Relaxed structures: Pd3NiSi4

In Pd3NiSi4, one Si atom in 16 (site 2 of 4) was replaced by Zn, Ga or Ge. All runs used one cell of 32 atoms, in which the atoms and the lattice relaxed.

Pd3NiSi4 (Pm), relaxed in r2SCAN:
{"group": "Pm", "cell": {"a": 5.513, "b": 3.389, "c": 6.027, "beta": 90.21}, "sites": [["Ni", "1a", 0.0044, 0, 0.806], ["Pd", "1a", 0.506, 0, 0.693], ["Pd", "1b", 0.499, 0.5, 0.3063], ["Pd", "1b", 0.9956, 0.5, 0.1858], ["Si", "1a", 0.168, 0, 0.4403], ["Si", "1a", 0.6843, 0, 0.0651], ["Si", "1b", 0.307, 0.5, 0.9173], ["Si", "1b", 0.8356, 0.5, 0.5862]]}

Pd3NiSi4 (Pm), relaxed in PBEsol:
{"group": "Pm", "cell": {"a": 5.492, "b": 3.379, "c": 5.983, "beta": 90.23}, "sites": [["Ni", "1a", 0.0062, 0, 0.8077], ["Pd", "1a", 0.5082, 0, 0.6914], ["Pd", "1b", 0.497, 0.5, 0.3081], ["Pd", "1b", 0.9939, 0.5, 0.1846], ["Si", "1a", 0.1693, 0, 0.438], ["Si", "1a", 0.6839, 0, 0.0666], ["Si", "1b", 0.3069, 0.5, 0.9156], ["Si", "1b", 0.8347, 0.5, 0.5879]]}

Pd3NiSi4 (Pm), relaxed in HSE06:
{"group": "Pm", "cell": {"a": 5.539, "b": 3.351, "c": 6.009, "beta": 90.24}, "sites": [["Ni", "1a", 0.0046, 0, 0.8064], ["Pd", "1a", 0.5063, 0, 0.6928], ["Pd", "1b", 0.4989, 0.5, 0.3064], ["Pd", "1b", 0.9955, 0.5, 0.185], ["Si", "1a", 0.1697, 0, 0.4406], ["Si", "1a", 0.6847, 0, 0.0645], ["Si", "1b", 0.3065, 0.5, 0.9177], ["Si", "1b", 0.8339, 0.5, 0.5867]]}

Zn substituting for Si (site 2 of 4) in Pd3NiSi4 (Pm), 1 in 16, relaxed in r2SCAN:
32
Lattice="-5.4834 0 -6.0359 5.5166 0 -6.0666 -5.5 -6.7704 0.0153" pbc="T T T"
Pd -2.729 -1.664 -10.264
Pd -2.755 -5.078 -10.224
Si -4.53 -6.768 -9.391
Si -4.53 -3.388 -9.391
Si -0.866 -1.687 -8.588
Si -6.382 -5.078 -8.481
Si -0.907 -5.078 -8.54
Pd -2.619 -3.303 -7.952
Pd 2.881 -0.082 -7.967
Pd -2.72 -0.035 -7.879
Ni 0.066 -3.383 -7.233
Ni -5.513 -3.333 -7.22
Ni -0.013 -0.052 -7.236
Zn -3.795 -5.078 -6.575
Si -3.798 -1.75 -6.532
Si 1.702 -1.635 -6.547
Si -1.735 -6.732 -5.676
Si -1.735 -3.424 -5.676
Si -7.23 -3.384 -5.629
Si -1.73 -0.001 -5.644
Pd -5.567 -5.078 -4.856
Pd 0.004 -5.078 -4.906
Pd -5.517 -1.68 -4.911
Pd -0.017 -1.705 -4.926
Pd -2.746 -1.721 -4.212
Pd -2.702 -5.078 -4.131
Si -4.552 -6.752 -3.397
Si -4.552 -3.404 -3.397
Si -0.883 -1.698 -2.536
Pd -2.737 -3.35 -1.828
Ni 0.05 -0.003 -1.181
Si -3.813 -5.078 -0.487

Zn substituting for Si (site 2 of 4) in Pd3NiSi4 (Pm), 1 in 16, relaxed in PBEsol:
32
Lattice="-5.4701 0 -5.9941 5.5063 0 -6.0273 -5.4882 -6.7334 0.0166" pbc="T T T"
Pd -2.731 -1.653 -10.186
Pd -2.753 -5.05 -10.149
Si -4.511 -6.731 -9.335
Si -4.511 -3.369 -9.335
Si -0.905 -5.05 -8.476
Si -0.867 -1.674 -8.523
Si -6.377 -5.05 -8.413
Pd -2.601 -3.289 -7.905
Pd 2.887 -0.078 -7.922
Pd -2.703 -0.038 -7.835
Ni 0.077 -3.361 -7.174
Ni -5.491 -3.319 -7.157
Ni -0.003 -0.048 -7.173
Zn -3.78 -5.05 -6.534
Si -3.791 -1.742 -6.494
Si 1.697 -1.625 -6.51
Si -1.731 -6.691 -5.633
Si -7.216 -3.364 -5.582
Si -1.731 -3.409 -5.633
Si -1.728 -0.003 -5.599
Pd 0 -5.05 -4.879
Pd -5.513 -1.668 -4.881
Pd -0.025 -1.699 -4.898
Pd -5.561 -5.05 -4.834
Pd -2.749 -1.714 -4.176
Pd -2.704 -5.05 -4.092
Si -4.535 -6.714 -3.386
Si -4.535 -3.386 -3.386
Si -0.885 -1.693 -2.512
Pd -2.721 -3.329 -1.824
Ni 0.059 -0.006 -1.164
Si -3.806 -5.05 -0.492

Zn substituting for Si (site 2 of 4) in Pd3NiSi4 (Pm), 1 in 16, relaxed in HSE06:
32
Lattice="-5.5741 0 -6.068 5.6155 0 -6.1058 -5.5948 -6.5537 0.0189" pbc="T T T"
Pd -2.801 -4.915 -10.285
Pd -2.765 -1.61 -10.333
Si -4.582 -3.276 -9.414
Si 1.013 -0.001 -9.433
Si -0.882 -1.63 -8.661
Si -0.933 -4.915 -8.607
Si -6.522 -4.915 -8.535
Pd -2.64 -3.185 -7.998
Pd 2.954 -0.092 -8.017
Pd -2.771 -0.056 -7.925
Ni 0.075 -3.278 -7.277
Ni -5.63 -3.226 -7.254
Ni -0.035 -0.051 -7.273
Zn -3.87 -4.915 -6.587
Si 1.719 -1.557 -6.563
Si -3.875 -1.719 -6.544
Si -1.743 -6.512 -5.729
Si -7.359 -3.276 -5.68
Si -1.743 -3.318 -5.729
Si -1.764 -0.001 -5.699
Pd -0.013 -1.646 -4.951
Pd -5.674 -4.915 -4.881
Pd 0.02 -4.915 -4.936
Pd -5.608 -1.63 -4.932
Pd -2.785 -1.667 -4.247
Pd -2.728 -4.915 -4.15
Si -4.604 -6.526 -3.403
Si -4.604 -3.305 -3.403
Si -0.903 -1.647 -2.574
Pd -2.792 -3.221 -1.838
Ni -5.541 -6.552 -1.171
Si -3.875 -4.915 -0.467

Ga substituting for Si (site 2 of 4) in Pd3NiSi4 (Pm), 1 in 16, relaxed in r2SCAN:
32
Lattice="-5.5028 0 -6.031 5.5305 0 -6.0564 -5.5166 -6.778 0.0127" pbc="T T T"
Pd -2.758 -5.084 -10.217
Pd -2.741 -1.673 -10.246
Si -4.556 -3.387 -9.397
Si 0.961 -0.002 -9.41
Si -0.879 -1.694 -8.568
Si -6.408 -5.084 -8.5
Si -0.906 -5.084 -8.531
Pd -2.658 -3.326 -7.929
Pd 2.859 -0.063 -7.941
Pd -2.723 -0.02 -7.878
Ni 0.055 -3.388 -7.221
Ni -5.521 -3.346 -7.214
Ni -0.005 -0.043 -7.227
Ga -3.816 -5.084 -6.56
Si -3.811 -1.725 -6.528
Si 1.706 -1.664 -6.541
Si -1.724 -6.762 -5.657
Si -1.724 -3.405 -5.657
Si -7.253 -3.388 -5.626
Si -1.737 -0.001 -5.639
Pd -5.572 -5.084 -4.862
Pd -0.002 -5.084 -4.908
Pd -5.532 -1.692 -4.907
Pd -0.015 -1.697 -4.92
Pd -2.755 -1.716 -4.202
Pd -2.723 -5.084 -4.144
Si -4.57 -6.765 -3.384
Si -4.57 -3.402 -3.384
Si -0.893 -1.695 -2.524
Pd -2.737 -3.369 -1.834
Ni 0.041 -0.001 -1.177
Si -3.823 -5.084 -0.488

Ga substituting for Si (site 2 of 4) in Pd3NiSi4 (Pm), 1 in 16, relaxed in PBEsol:
32
Lattice="-5.4876 0 -5.9885 5.5175 0 -6.0159 -5.5026 -6.7451 0.0137" pbc="T T T"
Pd -2.743 -1.663 -10.167
Pd -2.758 -5.059 -10.137
Si 0.968 -0.003 -9.354
Si -4.535 -3.37 -9.341
Si -0.905 -5.059 -8.465
Si -0.88 -1.684 -8.502
Si -6.398 -5.059 -8.431
Pd -2.637 -3.312 -7.882
Pd 2.865 -0.06 -7.895
Pd -2.704 -0.022 -7.832
Ni 0.066 -3.37 -7.161
Ni -5.498 -3.331 -7.151
Ni 0.004 -0.041 -7.164
Ga -3.804 -5.059 -6.523
Si -3.803 -1.717 -6.491
Si 1.7 -1.655 -6.504
Si -1.719 -6.728 -5.612
Si -7.237 -3.37 -5.578
Si -1.719 -3.39 -5.612
Si -1.735 -0.002 -5.592
Pd -0.008 -5.059 -4.88
Pd -5.526 -1.682 -4.878
Pd -0.023 -1.691 -4.892
Pd -5.566 -5.059 -4.838
Pd -2.758 -1.709 -4.164
Pd -2.725 -5.059 -4.107
Si -4.551 -6.731 -3.372
Si -4.551 -3.386 -3.372
Si -0.895 -1.689 -2.5
Pd -2.719 -3.351 -1.83
Ni 0.051 -0.002 -1.158
Si -3.814 -5.059 -0.493

Ga substituting for Si (site 2 of 4) in Pd3NiSi4 (Pm), 1 in 16, relaxed in HSE06:
32
Lattice="-5.5776 0 -6.0574 5.6124 0 -6.0891 -5.595 -6.5871 0.0158" pbc="T T T"
Pd -2.794 -4.94 -10.264
Pd -2.771 -1.623 -10.304
Si -4.596 -3.288 -9.42
Si 0.999 -0.005 -9.436
Si -6.523 -4.94 -8.551
Si -0.934 -4.94 -8.584
Si -0.89 -1.641 -8.622
Pd -2.68 -3.217 -7.966
Pd 2.915 -0.077 -7.982
Pd -2.762 -0.038 -7.915
Ni 0.061 -3.298 -7.255
Ni -0.017 -0.028 -7.259
Ni -5.612 -3.266 -7.244
Ga -3.869 -4.94 -6.57
Si 1.717 -1.604 -6.554
Si -3.878 -1.69 -6.538
Si -1.734 -6.57 -5.704
Si -7.359 -3.293 -5.669
Si -1.734 -3.311 -5.704
Si -1.764 0 -5.684
Pd -5.655 -4.94 -4.886
Pd 0.011 -4.94 -4.935
Pd -5.607 -1.65 -4.926
Pd -0.012 -1.643 -4.942
Pd -2.749 -4.94 -4.163
Pd -2.788 -1.671 -4.231
Si -4.615 -6.568 -3.383
Si -4.615 -3.312 -3.383
Si -0.908 -1.652 -2.549
Pd -2.779 -3.256 -1.841
Ni -5.552 -6.582 -1.166
Si -3.873 -4.94 -0.473

Ge substituting for Si (site 2 of 4) in Pd3NiSi4 (Pm), 1 in 16, relaxed in r2SCAN:
32
Lattice="-5.5144 0 -6.0269 5.5442 0 -6.0541 -5.5293 -6.7825 0.0136" pbc="T T T"
Pd -2.757 -5.087 -10.214
Pd -2.746 -1.673 -10.235
Si -4.569 -3.384 -9.406
Si 0.96 -0.007 -9.42
Si -0.886 -1.701 -8.554
Si -6.419 -5.087 -8.515
Si -0.9 -5.087 -8.529
Pd -2.678 -3.338 -7.915
Pd 2.851 -0.053 -7.928
Pd -2.719 -0.002 -7.88
Ni -5.52 -3.355 -7.212
Ni 0.049 -3.394 -7.212
Ni 0.009 -0.037 -7.226
Ge -3.834 -5.087 -6.555
Si -3.818 -1.698 -6.529
Si 1.711 -1.693 -6.543
Si 3.815 0 -5.66
Si -7.271 -3.387 -5.622
Si -1.714 -3.391 -5.646
Si -1.742 -0.004 -5.636
Pd -5.573 -5.087 -4.856
Pd -0.007 -5.087 -4.914
Pd -5.54 -1.702 -4.904
Pd -0.011 -1.69 -4.917
Pd -2.735 -5.087 -4.158
Pd -2.761 -1.718 -4.195
Si -4.585 -6.776 -3.366
Si -4.585 -3.398 -3.366
Si -0.901 -1.69 -2.513
Pd -2.734 -3.389 -1.839
Ni -5.495 -6.78 -1.158
Si -3.828 -5.087 -0.483

Ge substituting for Si (site 2 of 4) in Pd3NiSi4 (Pm), 1 in 16, relaxed in PBEsol:
32
Lattice="-5.4981 0 -5.9812 5.5301 0 -6.0103 -5.5141 -6.7555 0.0146" pbc="T T T"
Pd -2.758 -5.067 -10.127
Pd -2.748 -1.665 -10.15
Si 0.967 -0.007 -9.361
Si -4.548 -3.371 -9.347
Si -0.901 -5.067 -8.457
Si -0.885 -1.691 -8.482
Si -6.406 -5.067 -8.44
Pd -2.658 -3.326 -7.864
Pd 2.857 -0.052 -7.879
Pd -2.698 -0.005 -7.83
Ni 0.018 -0.034 -7.159
Ni 0.06 -3.379 -7.149
Ni -5.496 -3.344 -7.144
Ge -3.82 -5.067 -6.514
Si -3.809 -1.693 -6.488
Si 1.705 -1.685 -6.503
Si -1.71 -6.755 -5.597
Si -7.253 -3.374 -5.571
Si -1.71 -3.378 -5.597
Si -1.739 -0.004 -5.585
Pd -0.014 -5.067 -4.884
Pd -5.533 -1.695 -4.873
Pd -0.019 -1.683 -4.887
Pd -5.566 -5.067 -4.832
Pd -2.764 -1.712 -4.154
Pd -2.738 -5.067 -4.118
Si -4.565 -6.747 -3.353
Si -4.565 -3.386 -3.353
Si -0.901 -1.687 -2.487
Pd -2.714 -3.373 -1.834
Ni -5.47 -6.754 -1.139
Si -3.819 -5.067 -0.489

Ge substituting for Si (site 2 of 4) in Pd3NiSi4 (Pm), 1 in 16, relaxed in HSE06:
32
Lattice="-5.5361 0 -6.0035 5.57 0 -6.0342 -5.5531 -6.7158 0.0154" pbc="T T T"
Pd -2.768 -5.037 -10.174
Pd -2.755 -1.654 -10.197
Si -4.576 -3.349 -9.37
Si 0.977 -0.009 -9.385
Si -6.453 -5.037 -8.482
Si -0.911 -5.037 -8.496
Si -0.893 -1.68 -8.518
Pd -2.685 -3.303 -7.886
Pd 2.868 -0.055 -7.901
Pd -2.727 -0.003 -7.852
Ni 0.051 -3.36 -7.184
Ni -5.541 -3.329 -7.18
Ni 0.012 -0.029 -7.196
Ge -3.847 -5.037 -6.529
Si -3.838 -1.681 -6.504
Si 1.715 -1.677 -6.519
Si -7.301 -3.353 -5.601
Si -1.716 -3.358 -5.628
Si -1.748 -0.004 -5.616
Si 3.837 0 -5.644
Pd -0.004 -5.037 -4.901
Pd -5.563 -1.687 -4.888
Pd -0.01 -1.67 -4.904
Pd -5.599 -5.037 -4.847
Pd -2.772 -1.704 -4.178
Pd -2.744 -5.037 -4.144
Si -4.596 -6.706 -3.352
Si -4.596 -3.368 -3.352
Si -0.91 -1.678 -2.499
Pd -2.744 -3.355 -1.833
Ni -5.519 -6.714 -1.15
Si -3.847 -5.037 -0.479
